Relaxed structures: ZrWC

Biaxial strain was applied to ZrWC in the (11-20) plane. Positive strain is tensile. The atoms and the rest of the lattice relaxed, so that the only stress is the imposed one.

ZrWC (P3m1), relaxed in r2SCAN (VASP):
{"group": "P3m1", "cell": {"a": 3.139, "c": 5.07}, "sites": [["C", "1a", 0, 0, 0.0157], ["W", "1b", "1/3", "2/3", 0.2439], ["Zr", "1c", "2/3", "1/3", 0.7404]]}

ZrWC (P3m1), -0.75% biaxial strain in the (11-20) plane, relaxed in r2SCAN (VASP):
{"group": "Cm", "cell": {"a": 5.396, "b": 3.156, "c": 5.031, "beta": 90.0}, "sites": [["C", "2a", 0.4997, 0.5, 0.0155], ["W", "2a", 0.3336, 0, 0.2447], ["Zr", "2a", 0.1666, 0.5, 0.7399]]}

ZrWC (P3m1), -0.75% biaxial strain in the (11-20) plane, relaxed in PBE (GPAW):
{"group": "Cm", "cell": {"a": 5.399, "b": 3.158, "c": 5.036, "beta": 90.0}, "sites": [["C", "2a", 0.4997, 0.5, 0.0145], ["W", "2a", 0.3336, 0, 0.244], ["Zr", "2a", 0.1667, 0.5, 0.7414]]}

ZrWC (P3m1), -1.5% biaxial strain in the (11-20) plane, relaxed in r2SCAN (VASP):
{"group": "Cm", "cell": {"a": 5.355, "b": 3.174, "c": 4.993, "beta": 90.0}, "sites": [["C", "2a", 0.4995, 0.5, 0.0153], ["W", "2a", 0.3338, 0, 0.2453], ["Zr", "2a", 0.1667, 0.5, 0.7393]]}

ZrWC (P3m1), -1.5% biaxial strain in the (11-20) plane, relaxed in PBE (GPAW):
{"group": "Cm", "cell": {"a": 5.358, "b": 3.176, "c": 4.998, "beta": 90.0}, "sites": [["C", "2a", 0.4995, 0.5, 0.0144], ["W", "2a", 0.3338, 0, 0.2447], ["Zr", "2a", 0.1667, 0.5, 0.7409]]}

ZrWC (P3m1), -2.25% biaxial strain in the (11-20) plane, relaxed in r2SCAN (VASP):
{"group": "Cm", "cell": {"a": 5.314, "b": 3.193, "c": 4.955, "beta": 90.0}, "sites": [["C", "2a", 0.4993, 0.5, 0.0152], ["W", "2a", 0.3339, 0, 0.246], ["Zr", "2a", 0.1668, 0.5, 0.7388]]}

ZrWC (P3m1), -2.25% biaxial strain in the (11-20) plane, relaxed in PBE (GPAW):
{"group": "Cm", "cell": {"a": 5.317, "b": 3.194, "c": 4.96, "beta": 90.0}, "sites": [["C", "2a", 0.4993, 0.5, 0.0143], ["W", "2a", 0.334, 0, 0.2454], ["Zr", "2a", 0.1667, 0.5, 0.7403]]}

ZrWC (P3m1), -2.25% biaxial strain in the (11-20) plane, other dimensions held, relaxed in r2SCAN (VASP):
{"group": "Cm", "cell": {"a": 5.314, "b": 3.139, "c": 4.955, "beta": 90.0}, "sites": [["C", "2a", 0.4996, 0.5, 0.0149], ["W", "2a", 0.3338, 0, 0.247], ["Zr", "2a", 0.1667, 0.5, 0.7382]]}

ZrWC (P3m1), -2.25% biaxial strain in the (11-20) plane, other dimensions held, relaxed in PBE (GPAW):
{"group": "Cm", "cell": {"a": 5.317, "b": 3.141, "c": 4.96, "beta": 90.0}, "sites": [["C", "2a", 0.4995, 0.5, 0.014], ["W", "2a", 0.3338, 0, 0.2464], ["Zr", "2a", 0.1667, 0.5, 0.7396]]}
